Relaxed structures: SmSeO3Cl

In SmSeO3Cl, one Sm atom in 4 was replaced by Ti, Y or Bi. All runs used one cell of 24 atoms, in which the atoms and the lattice relaxed.

SmSeO3Cl (Pnma), spin-polarized, relaxed in PBEsol (our DFT code):
{"group": "Pnma", "cell": {"a": 7.21, "b": 7.103, "c": 8.94}, "sites": [["Cl", "4c", 0.0412, 0.75, 0.676], ["O", "4c", 0.2419, 0.75, 0.3204], ["O", "8d", 0.1419, 0.5748, 0.0707], ["Se", "4c", 0.2112, 0.25, 0.6351], ["Sm", "4c", 0.1116, 0.25, 0.0418]]}

SmSeO3Cl (Pnma), spin-polarized, relaxed in r2SCAN (VASP):
{"group": "Pnma", "cell": {"a": 7.302, "b": 7.123, "c": 8.983}, "sites": [["Cl", "4c", 0.0451, 0.75, 0.6791], ["O", "4c", 0.2423, 0.75, 0.3181], ["O", "8d", 0.142, 0.5756, 0.0706], ["Se", "4c", 0.213, 0.25, 0.6341], ["Sm", "4c", 0.1122, 0.25, 0.04]]}

Y substituting for Sm in SmSeO3Cl (Pnma), 1 in 4, spin-polarized, relaxed in PBEsol (our DFT code):
24
Lattice="0 -7.0565 0 -7.2058 0 0.0222 0.0265 0 -8.8956" pbc="T T T"
Sm -0.784 -1.764 -8.521
O -0.996 -6.531 -8.24
O -0.996 -4.053 -8.24
Se -2.069 -5.292 -7.68
O -5.307 -5.292 -7.274
Cl -3.29 -1.764 -7.328
O -1.773 -5.292 -6.021
Cl -6.878 -1.764 -5.983
Se -5.653 -5.292 -5.622
O -4.582 -6.521 -5.029
O -4.582 -4.064 -5.029
Sm -4.378 -1.764 -4.803
Y -2.804 -5.292 -4.09
O -2.542 -3.02 -3.833
O -2.542 -0.508 -3.833
Se -1.495 -1.764 -3.251
Cl -0.356 -5.292 -2.897
O -5.445 -1.764 -2.832
Cl -3.932 -5.292 -1.629
O -1.863 -1.764 -1.599
Se -5.113 -1.764 -1.177
O -6.179 -3.004 -0.605
O -6.179 -0.524 -0.605
Sm -6.412 -5.292 -0.359

Y substituting for Sm in SmSeO3Cl (Pnma), 1 in 4, spin-polarized, relaxed in r2SCAN (VASP):
24
Lattice="0 -7.0783 0 -7.2993 0 0.0155 0.0183 0 -8.9376" pbc="T T T"
Sm -0.803 -1.77 -8.576
O -1.018 -6.545 -8.277
O -1.018 -4.072 -8.277
Se -2.09 -5.309 -7.722
O -5.389 -5.309 -7.299
Cl -3.308 -1.77 -7.342
O -1.806 -5.309 -6.064
Cl -6.939 -1.77 -6.048
Se -5.713 -5.309 -5.647
O -4.642 -6.537 -5.068
O -4.642 -4.081 -5.068
Sm -4.438 -1.77 -4.815
Y -2.839 -5.309 -4.121
O -2.583 -3.023 -3.85
O -2.583 -0.516 -3.85
Se -1.533 -1.77 -3.277
Cl -0.404 -5.309 -2.87
O -5.52 -1.77 -2.835
Cl -4.015 -5.309 -1.667
O -1.879 -1.77 -1.628
Se -5.197 -1.77 -1.184
O -6.261 -3.008 -0.616
O -6.261 -0.531 -0.616
Sm -6.492 -5.309 -0.349
